Relaxed structures: Ba3In2O6

The amount of F in Ba3In2O6 was varied, by putting it in place of one O atom (next to 1 In) in cells of 22 and 11 atoms. In each cell the atoms and the lattice relaxed.

F substituting for O (next to 1 In) in Ba3In2O6 (I4/mmm), 8.33% F, spin-polarized, relaxed in PBEsol (VASP):
22
Lattice="4.2506 4.2506 0 4.2492 -4.2492 0 -2.1253 -2.1253 -10.4853" pbc="T T T"
Ba 0 0 -10.444
O 2.104 -4.266 -8.722
O -0.017 -2.145 -8.722
O 4.266 -2.104 -8.722
O 2.145 0.017 -8.722
In 2.125 -2.125 -8.429
In 2.125 2.125 -8.349
Ba 4.25 0.001 -6.787
Ba 0 0 -6.669
O 2.125 -2.125 -6.321
O 2.125 2.125 -6.259
O 0 0 -4.216
F 4.25 0.001 -4.111
Ba 2.125 -2.125 -3.789
Ba 2.125 2.125 -3.754
In 0 0 -2.143
O 4.25 -2.128 -1.849
O 2.121 0.001 -1.849
In 4.25 0.001 -1.779
O 6.379 0.001 -1.849
O 4.25 2.13 -1.849
Ba 2.125 -2.125 -0.003

F substituting for O (next to 1 In) in Ba3In2O6 (I4/mmm), 16.7% F, spin-polarized, relaxed in PBEsol (VASP):
11
Lattice="0 -4.2704 0 -4.2704 0 0 2.1352 -2.1352 -10.3749" pbc="T T T"
Ba 0 -4.27 -10.35
O -2.135 -4.27 -8.6
O 0 -2.135 -8.6
In -2.135 -2.135 -8.344
Ba 0 -4.27 -6.693
O -2.135 -2.135 -6.225
F 0 -4.27 -4.104
Ba -2.135 -2.135 -3.682
O -2.135 -4.27 -1.965
O 0 -2.135 -1.965
In 0 -4.27 -1.721
